Relaxed structures: KLiSe

A uniaxial stress strained KLiSe along [100]. Positive strain is tensile. The atoms and the rest of the lattice relaxed, so that the only stress is the imposed one.

KLiSe (P4/nmm), -0.8% uniaxial strain along [100], relaxed in PBEsol (VASP):
{"group": "Pmmn", "origin": 2, "cell": {"a": 4.422, "b": 4.46, "c": 7.211}, "sites": [["K", "2b", 0.25, 0.75, 0.6607], ["Li", "2a", 0.25, 0.25, 0.9998], ["Se", "2b", 0.25, 0.75, 0.1933]]}

KLiSe (P4/nmm), +0.8% uniaxial strain along [100], relaxed in PBEsol (VASP):
{"group": "Pmmn", "origin": 2, "cell": {"a": 4.456, "b": 4.494, "c": 7.162}, "sites": [["K", "2b", 0.25, 0.75, 0.6617], ["Li", "2a", 0.25, 0.25, 0.9998], ["Se", "2b", 0.25, 0.75, 0.1927]]}

KLiSe (P4/nmm), +1.6% uniaxial strain along [100], relaxed in PBEsol (VASP):
{"group": "Pmmn", "origin": 2, "cell": {"a": 4.455, "b": 4.529, "c": 7.139}, "sites": [["K", "2b", 0.25, 0.75, 0.6622], ["Li", "2a", 0.25, 0.25, 0.9995], ["Se", "2b", 0.25, 0.75, 0.1923]]}

KLiSe (P4/nmm), +1.6% uniaxial strain along [100], other dimensions held, relaxed in PBEsol (VASP):
{"group": "Pmmn", "origin": 2, "cell": {"a": 4.458, "b": 4.529, "c": 7.186}, "sites": [["K", "2b", 0.25, 0.75, 0.6623], ["Li", "2a", 0.25, 0.25, 0.9995], ["Se", "2b", 0.25, 0.75, 0.1922]]}
